Monoclinic CoMoS2Se2 from first principles

This crystal was derived from SnMoS2Se2 (Cm; itself made from MoSe2 by substitution) by replacing Sn by Co.

How was it computed?
rev-vdW-DF2: plane-wave DFT (VASP), gave the structure

Computing times, on virtual CPUs of a shared server
Method | k-points | One run
rev-vdW-DF2 (VASP) | 11×6×11 | 4.1 min on 2 CPUs
One run is the wall time to compute the 6-atom cell from scratch, at fixed geometry with those k-points, plus any analysis of its bands, orbitals and charges, which differs between methods.

The density of states is a broadened average over interpolated bands, and can be 20% or more from the value at the Fermi level itself. The properties listed below are for a state with no moment on Co. The formation energy's elemental references include the S8 molecule.

Where are the atoms?
{"space_group": "Cm (No. 8)", "abc_angstrom": [12.09, 3.143, 5.8], "angles": [90, 98.87, 90], "sites": [["S", "2a", 0.6339, 0, 0.2045], ["S", "2a", 0.3673, 0, 0.1109], ["Se", "2a", 0.1192, 0, 0.7084], ["Se", "2a", 0.8793, 0, 0.6314], ["Mo", "2a", 0.9996, 0, 0.2925], ["Co", "2a", 0.5018, 0, 0.886]]}

What does the calculation predict?
Method | Formation energy (eV/atom) | Volume per atom (Å³) | Density of states at E_F (states/eV per atom)
rev-vdW-DF2 | −0.477 | 18.15 | 0.69

It has no band gap in rev-vdW-DF2, and the states at the Fermi level are mainly Co d and Mo d.